Crystal record: Ge8S3Se3Te2 (Cm)

The starting structure is that of GeSe (Pnma), with 3/8 of the Se replaced by S and 1/4 of the Se replaced by Te in one ordered arrangement.

Method
We optimised the atoms and lattice with plane-wave r2SCAN+rVV10 in our DFT code, keeping the symmetry. We then ran the hybrid HSE06 (our DFT code) on the result. For comparison we relaxed it with rVV10 (our DFT code).

Computing times, on virtual CPUs of a shared AMD EPYC server
Method | k-points | One run
r2SCAN+rVV10 (our DFT code) | 4×4×2 | 53 s on 2 CPUs
r2SCAN+rVV10 (VASP) | 4×4×2 | not given
rVV10 (our DFT code) | 4×4×2 | 57 s on 1 CPU
MS1 (VASP) | 4×4×2 | not given
r2SCAN+SOC (our DFT code) | 4×4×2 | 51 s on 4 CPUs
HISS (our DFT code) | 2×2×1 | 73 s on 1 CPU
HSE06 (our DFT code) | 2×2×1 | 54 s on 1 CPU
One run is the wall time to compute the 16-atom cell from scratch, at fixed geometry with those k-points, plus any analysis of its bands, orbitals and charges, which differs between methods.

Spin-orbit coupling is left out of the properties listed below, though the crystal holds Te. The formation energy's elemental references include the S8 molecule.

Structure
The crystal is monoclinic (Cm). Its primitive cell in POSCAR format:
Ge8S3Se3Te2
1.0
-4.5927 3.8136 -0.0071
-4.5927 -3.8136 -0.0071
0.0176 0 11.084
S Ge Se Te
3 8 3 2
Direct
0.1156 0.6054 0.6545
0.1002 0.1002 0.8382
0.6054 0.1156 0.6545
0.6908 0.154 0.8646
0.8129 0.8129 0.1203
0.6966 0.6966 0.6182
0.8205 0.3411 0.3752
0.154 0.6908 0.8646
0.3203 0.3203 0.1294
0.1878 0.1878 0.6296
0.3411 0.8205 0.3752
0.8868 0.3781 0.1502
0.3907 0.3907 0.354
0.3781 0.8868 0.1502
0.62 0.62 0.8579
0.8792 0.8792 0.3634

Stability
The polar vibrations of monochalcogenides of Ge, Sn or Pb are sensitive to the pseudopotential, the basis and, with a narrow gap or none, the k-mesh. Under one functional, two programs can differ on them by tens of cm⁻¹, and even on whether the cell is stable, so a difference between methods needn't come from the functional. At 0 K, rVV10 finds no imaginary vibration at the zone centre.

Properties
Property | Method and value
Band gap (eV) | r2SCAN+rVV10 gives 1.00, HSE06 gives 1.37, rVV10 gives 0.89
Formation energy (eV/atom) | r2SCAN+rVV10 gives −0.182, rVV10 gives −0.254
Volume per atom (Å³) | r2SCAN+rVV10 gives 24.27, rVV10 gives 25.63
Bulk modulus (GPa) | rVV10 gives 26

In r2SCAN+rVV10 the gap is indirect; the valence edge is mainly Te p and Ge s; the conduction edge is mainly Ge p.